Relaxed structures: CdPtF6

One point defect at a time was put into CdPtF6: Cd vacancy; F interstitial. The perfect cell has 32 atoms. Its lattice was held, and the atoms relaxed.

CdPtF6 (R-3), relaxed in PBEsol:
{"group": "R-3", "cell": {"a": 5.168, "c": 14.526}, "sites": [["Cd", "3a", 0, 0, 0], ["F", "18f", 0.0061, 0.6984, 0.4217], ["Pt", "3b", 0, 0, 0.5]]}

A neutral Cd vacancy in CdPtF6 (R-3), 32-atom cell, spin-polarized, relaxed in PBEsol:
{"group": "R-3", "cell": {"a": 10.335, "c": 14.526}, "sites": [["Cd", "9e", 0, 0.5, 0], ["F", "18f", 0.0013, 0.6529, 0.5765], ["F", "18f", 0.0021, 0.1531, 0.5784], ["F", "18f", 0.0157, 0.1915, 0.9105], ["F", "18f", 0.0162, 0.8378, 0.7561], ["Pt", "3b", 0, 0, 0.5], ["Pt", "9d", 0, 0.5, 0.5]]}

A neutral F interstitial in CdPtF6 (R-3), 32-atom cell, spin-polarized, relaxed in PBEsol:
{"group": "P-1", "cell": {"a": 7.684, "b": 7.684, "c": 7.684, "alpha": 84.52, "beta": 84.52, "gamma": 84.52}, "sites": [["Cd", "2i", 0.2302, 0.9901, 0.7638], ["Cd", "2i", 0.3062, 0.4877, 0.3134], ["F", "1h", 0.5, 0.5, 0.5], ["F", "2i", 0.0162, 0.5911, 0.2124], ["F", "2i", 0.0258, 0.9237, 0.3431], ["F", "2i", 0.112, 0.7323, 0.8585], ["F", "2i", 0.1602, 0.5944, 0.5564], ["F", "2i", 0.1745, 0.0604, 0.038], ["F", "2i", 0.1986, 0.2215, 0.3514], ["F", "2i", 0.246, 0.4099, 0.0273], ["F", "2i", 0.3009, 0.2757, 0.7185], ["F", "2i", 0.3241, 0.7622, 0.1837], ["F", "2i", 0.3385, 0.9185, 0.4965], ["F", "2i", 0.4245, 0.6037, 0.8072], ["F", "2i", 0.4899, 0.0622, 0.183], ["Pt", "2i", 0.2055, 0.5028, 0.7924], ["Pt", "2i", 0.2592, 0.9915, 0.2662]]}
